Relaxed structures: Ta3B4

In Ta3B4, every B atom was replaced by C or Ga. Each began in the structure of Ta3B4, and the atoms and the lattice relaxed within its symmetry.

Ta3B4 (Immm), relaxed in r2SCAN (VASP):
{"group": "Immm", "cell": {"a": 3.136, "b": 3.289, "c": 14.023}, "sites": [["B", "4i", 0, 0, 0.4358], ["B", "4j", 0, 0.5, 0.1333], ["Ta", "2a", 0, 0, 0], ["Ta", "4j", 0, 0.5, 0.3149]]}

Ta3B4 (Immm), relaxed in BEEF-vdW (VASP):
{"group": "Immm", "cell": {"a": 3.143, "b": 3.303, "c": 14.067}, "sites": [["B", "4i", 0, 0, 0.4358], ["B", "4j", 0, 0.5, 0.1332], ["Ta", "2a", 0, 0, 0], ["Ta", "4j", 0, 0.5, 0.3149]]}

Ta3C4 (Immm), unstable to distortion according to a learned potential, relaxed in PBEsol (VASP) (doubtful: the cell's symmetry or starting geometry may have kept it from a lower structure):
{"group": "Immm", "cell": {"a": 2.926, "b": 3.782, "c": 12.901}, "sites": [["C", "4i", 0, 0, 0.4469], ["C", "4j", 0, 0.5, 0.3484], ["Ta", "2a", 0, 0, 0], ["Ta", "4j", 0, 0.5, 0.1774]]}

Ta3C4 (Immm), unstable to distortion according to a learned potential, relaxed in BEEF-vdW (VASP) (doubtful: the cell's symmetry or starting geometry may have kept it from a lower structure):
{"group": "Immm", "cell": {"a": 2.948, "b": 3.84, "c": 12.987}, "sites": [["C", "4i", 0, 0, 0.4474], ["C", "4j", 0, 0.5, 0.3478], ["Ta", "2a", 0, 0, 0], ["Ta", "4j", 0, 0.5, 0.1774]]}

Ta3Ga4 (Immm), relaxed in BEEF-vdW (VASP):
{"group": "Immm", "cell": {"a": 2.85, "b": 4.557, "c": 17.844}, "sites": [["Ga", "4i", 0, 0, 0.4313], ["Ga", "4j", 0, 0.5, 0.3563], ["Ta", "2a", 0, 0, 0], ["Ta", "4j", 0, 0.5, 0.2052]]}

Ta3C4 (Immm), held on the lattice of Ta3B4, relaxed in r2SCAN (VASP) (doubtful: a control may not isolate what it is meant to, or may not be quite as described):
{"group": "Immm", "cell": {"a": 3.136, "b": 3.289, "c": 14.023}, "sites": [["C", "4i", 0, 0, 0.4491], ["C", "4j", 0, 0.5, 0.1853], ["Ta", "2a", 0, 0, 0], ["Ta", "4j", 0, 0.5, 0.333]]}

Ta3C4 (Immm), held on the lattice of Ta3B4, relaxed in PBEsol (VASP) (doubtful: a control may not isolate what it is meant to, or may not be quite as described):
{"group": "Immm", "cell": {"a": 3.126, "b": 3.272, "c": 13.981}, "sites": [["C", "4i", 0, 0, 0.4484], ["C", "4j", 0, 0.5, 0.184], ["Ta", "2a", 0, 0, 0], ["Ta", "4j", 0, 0.5, 0.3323]]}

Ta3C4 (Immm), held on the lattice of Ta3B4, relaxed in BEEF-vdW (VASP) (doubtful: a control may not isolate what it is meant to, or may not be quite as described):
{"group": "Immm", "cell": {"a": 3.143, "b": 3.303, "c": 14.067}, "sites": [["C", "4i", 0, 0, 0.4489], ["C", "4j", 0, 0.5, 0.1846], ["Ta", "2a", 0, 0, 0], ["Ta", "4j", 0, 0.5, 0.3324]]}
